Relaxed structures: InGaNAs

One point defect at a time was put into InGaNAs: In-on-Ga antisite; In vacancy. The perfect cell has 28 atoms. Its lattice was held, and the atoms relaxed.

A neutral In-on-Ga antisite in InGaNAs (R3m), 28-atom cell, relaxed in PBEsol (Quantum ESPRESSO):
{"group": "R3", "cell": {"a": 9.54, "c": 19.862}, "sites": [["As", "3a", 0, 0, 0.3312], ["As", "9b", 0.0467, 0.809, 0.9937], ["As", "9b", 0.1382, 0.4268, 0.3272], ["Ga", "9b", 0.0489, 0.8176, 0.8678], ["Ga", "9b", 0.139, 0.4377, 0.2012], ["In", "3a", 0, 0, 0.1956], ["In", "3a", 0, 0, 0.7328], ["In", "9b", 0.0483, 0.8073, 0.4022], ["In", "9b", 0.1452, 0.4322, 0.7362], ["N", "3a", 0, 0, 0.8423], ["N", "9b", 0.0395, 0.8042, 0.511], ["N", "9b", 0.1138, 0.3939, 0.8434]]}

A neutral In vacancy in InGaNAs (R3m), 28-atom cell, relaxed in PBEsol (Quantum ESPRESSO):
{"group": "R3", "cell": {"a": 9.54, "c": 19.862}, "sites": [["As", "3a", 0, 0, 0.617], ["As", "9b", 0.046, 0.795, 0.2825], ["As", "9b", 0.1655, 0.0228, 0.9433], ["Ga", "3a", 0, 0, 0.4886], ["Ga", "9b", 0.0419, 0.8183, 0.1531], ["Ga", "9b", 0.1426, 0.4255, 0.4863], ["In", "9b", 0.0733, 0.5825, 0.3527], ["In", "9b", 0.1353, 0.4249, 0.0201], ["N", "3a", 0, 0, 0.137], ["N", "9b", 0.0569, 0.8091, 0.7938], ["N", "9b", 0.1428, 0.427, 0.1303]]}
